Monoclinic SnWPt2S4Se4 from first principles

SnWPt2S4Se4 was built from SnPtS2Se2 (P-3m1; itself made from PtSe2 by substitution) by replacing 50% of the Sn by W in an ordered pattern.

Structure relaxed by r2SCAN+rVV10 in our DFT code. Also run on that structure: GAM (VASP). Relaxed separately: rVV10 (our DFT code).

Computing times, on virtual CPUs of a shared AMD EPYC server
Method | k-points | One run
r2SCAN+rVV10 (our DFT code) | 8×8×8 | 2.5 min on 2 CPUs
rVV10 (our DFT code) | 8×8×8 | 95 s on 2 CPUs
GAM (VASP) | 8×8×8 | not given
r2SCAN (our DFT code) | 8×8×8 | 2.6 min on 2 CPUs
HSE06 (our DFT code) | 5×5×5 | 1.9 min on 8 CPUs
HSEsol (our DFT code) | 5×5×5 | 2.3 min on 8 CPUs
One run is the wall time to compute the 12-atom cell from scratch, at fixed geometry with those k-points, plus any analysis of its bands, orbitals and charges, which differs between methods.

A machine-learned potential finds that this structure, once disturbed, distorts and gains at least 17 meV per atom. The formation energy's elemental references include the S8 molecule. GAM is a nonseparable gradient functional of the Minnesota family, made for molecules, including those with transition metals. The density of states is a broadened average over interpolated bands, and can be 20% or more from the value at the Fermi level itself.

Formation energy (eV/atom): r2SCAN+rVV10 gives −0.493, rVV10 gives −0.432
Volume per atom (Å³): r2SCAN+rVV10 gives 21.48, rVV10 gives 22.05
Bulk modulus (GPa): rVV10 gives 46
Density of states within 0.4 eV of E_F (states/eV per atom): r2SCAN+rVV10 gives 0.28, rVV10 gives 0.33, GAM gives 0.34
Shear modulus (GPa): rVV10 gives 26

It has no band gap in r2SCAN+rVV10, and the states at the Fermi level are mainly W d, S p and Se p.

At 0 K, r2SCAN+rVV10 finds a vibration that is very soft or unstable.

The crystal is monoclinic (C2/m). Its primitive cell in POSCAR format:
SnWPt2S4Se4
1.0
1.7947 3.1086 0
5.6146 -3.2416 -0.0752
-3.6001 0.0062 -11.0397
S Se W Sn Pt
4 4 1 1 2
Direct
0.9374 0.2383 0.8748
0.4383 0.79 0.8767
0.0626 0.7617 0.1252
0.5617 0.21 0.1233
0.3098 0.9759 0.6196
0.8104 0.478 0.6208
0.6902 0.0241 0.3804
0.1896 0.522 0.3792
0 0 0
0.5 0.5 0
0.7498 0.7495 0.4995
0.2502 0.2505 0.5005